Relaxed structures: Ti2GeSi3

Films of Ti2GeSi3 with (100) faces were cut to different thicknesses. Each has the bulk's composition, and bare surfaces. Indices refer to the conventional cell of the ordered crystal (C2). The in-plane lattice was held at the bulk's, and all atoms relaxed.

The (100) surface of Ti2GeSi3 (C2), 4.2 Å film, relaxed in PBE (GPAW):
12
Lattice="8.369 0 0 0 4.9564 0 0 0 15.1222" pbc="T T F"
Si 6.042 1.611 6.342
Ge 7.823 3.545 6.303
Si 4.46 4.74 6.438
Si 2.538 1.278 6.464
Ti 2.04 3.706 6.722
Ti 0.111 1.012 7.134
Ti 4.296 2.577 7.988
Ti 6.225 4.839 8.4
Si 6.723 2.311 8.658
Si 0.275 3.805 8.684
Ge 3.639 0.044 8.819
Si 1.857 1.978 8.78

The (100) surface of Ti2GeSi3 (C2), 6.4 Å film, relaxed in PBE (GPAW):
18
Lattice="8.369 0 0 0 4.9564 0 0 0 17.2443" pbc="T T F"
Ge 7.699 3.696 6.358
Si 2.687 1.245 6.486
Ti 0.046 1.2 6.557
Si 5.745 1.528 6.631
Ti 2.059 3.686 6.551
Si 4.745 3.963 6.556
Si 1.351 2.393 8.622
Ti 4.177 2.393 8.622
Si 7.109 2.393 8.622
Si 0.714 4.871 8.622
Ge 3.422 4.871 8.622
Ti 6.309 4.871 8.622
Si 5.745 3.257 10.613
Si 4.745 0.822 10.688
Ti 2.059 1.099 10.693
Ti 0.046 3.585 10.687
Si 2.687 3.54 10.758
Ge 7.699 1.09 10.886

The (100) surface of Ti2GeSi3 (C2), 8.5 Å film, relaxed in PBE (GPAW):
24
Lattice="8.369 0 0 0 4.9564 0 0 0 19.3665" pbc="T T F"
Ge 7.792 3.691 6.392
Si 2.623 1.21 6.545
Si 5.793 1.582 6.521
Si 4.671 4.04 6.49
Ti 0.038 1.191 6.619
Ti 2.073 3.655 6.605
Ti 4.208 2.412 8.517
Ti 6.266 4.888 8.505
Si 7.058 2.433 8.593
Ge 3.431 4.9 8.649
Si 1.347 2.314 8.686
Si 0.728 4.774 8.668
Ge 7.616 1.081 10.718
Si 4.913 1.208 10.699
Si 5.532 3.668 10.681
Si 2.874 3.548 10.773
Ti 0.023 3.569 10.849
Ti 2.082 1.094 10.861
Ti 4.222 4.791 12.747
Ti 6.257 2.327 12.762
Si 1.609 4.4 12.846
Si 6.808 4.771 12.822
Si 0.487 1.942 12.877
Ge 3.607 2.29 12.975
